Relaxed structures: EuCl2

One point defect at a time was put into EuCl2: Cl vacancy (12-fold site); Eu vacancy; Cl interstitial. The perfect cell has 24 atoms. Its lattice was held, and the atoms relaxed.

A neutral Cl vacancy (12-fold site) in EuCl2 (Pnma), 24-atom cell, spin-polarized, relaxed in PBEsol:
23
Lattice="-7.3621 4.401 0 7.3621 4.401 0 0 -4.401 -8.8308" pbc="T T T"
Cl -4.679 -1.149 -8.236
Cl 2.683 -1.051 -8.236
Eu -1.833 -1.164 -7.832
Eu -1.833 3.365 -7.832
Cl 0.186 1.1 -7.456
Cl 0.212 -3.301 -7.338
Cl 3.858 1.1 -5.907
Cl -3.581 1.1 -5.836
Eu 1.833 -1.13 -5.465
Eu 1.833 3.331 -5.465
Cl -1.079 -1.041 -5.051
Cl -1.079 3.241 -5.051
Cl 1.146 1.1 -3.789
Cl 0.949 5.501 -3.746
Eu -1.925 5.501 -3.459
Eu -1.783 1.1 -3.191
Cl -3.86 3.199 -2.886
Cl 3.502 3.403 -2.886
Cl -0.251 3.113 -1.448
Cl -0.251 7.89 -1.448
Eu 1.927 5.501 -1.083
Eu 1.874 1.1 -1.015
Cl -2.578 5.501 -0.67

A neutral Eu vacancy in EuCl2 (Pnma), 24-atom cell, spin-polarized, relaxed in PBEsol:
23
Lattice="-7.3621 4.401 0 7.3621 4.401 0 0 -4.401 -8.8308" pbc="T T T"
Cl -4.665 -1.084 -8.152
Cl 2.697 -1.117 -8.152
Eu -1.751 -1.131 -7.883
Eu -1.751 3.332 -7.883
Cl 0.209 -3.301 -7.554
Cl 0.219 1.1 -7.365
Cl -3.728 1.1 -5.827
Cl 3.727 1.1 -5.814
Eu 1.835 -1.089 -5.342
Eu 1.835 3.289 -5.342
Cl -1.059 -1.24 -5.183
Cl -1.059 3.441 -5.183
Cl 0.83 1.1 -3.856
Cl 1.058 5.501 -3.693
Eu -1.887 5.501 -3.444
Cl 3.346 3.054 -2.857
Cl -4.016 3.548 -2.857
Cl -0.015 3.429 -1.356
Cl -0.015 7.574 -1.356
Eu 1.827 1.1 -1.22
Eu 1.98 5.501 -0.975
Cl 4.811 5.501 -0.668
Cl -2.573 5.501 -0.614

A neutral Cl interstitial in EuCl2 (Pnma), 24-atom cell, spin-polarized, relaxed in PBEsol:
25
Lattice="-7.3621 4.401 0 7.3621 4.401 0 0 -4.401 -8.8308" pbc="T T T"
Eu -1.725 3.114 -8.471
Cl 2.879 -0.94 -7.884
Cl 1.032 3.461 -7.883
Eu -1.725 -0.903 -7.129
Cl 0.498 -2.533 -6.699
Cl 3.414 1.868 -6.701
Cl -3.632 0.77 -5.687
Cl 0.183 0.771 -5.687
Cl -1.725 3.6 -5.478
Eu 2.365 -1.104 -5.098
Eu 1.549 3.297 -5.097
Cl 5.637 2.662 -4.527
Eu -1.724 0.808 -3.534
Cl 2.744 1.166 -3.467
Cl 1.168 5.568 -3.467
Eu -1.725 4.981 -2.82
Cl -3.506 2.752 -2.703
Cl 0.057 2.753 -2.704
Cl 0.062 -0.689 -1.959
Cl 3.851 3.713 -1.959
Eu 1.381 1.462 -0.571
Eu 2.53 5.863 -0.572
Cl -1.724 1.493 -0.254
Cl -3.281 4.989 -0.279
Cl -0.169 4.989 -0.279
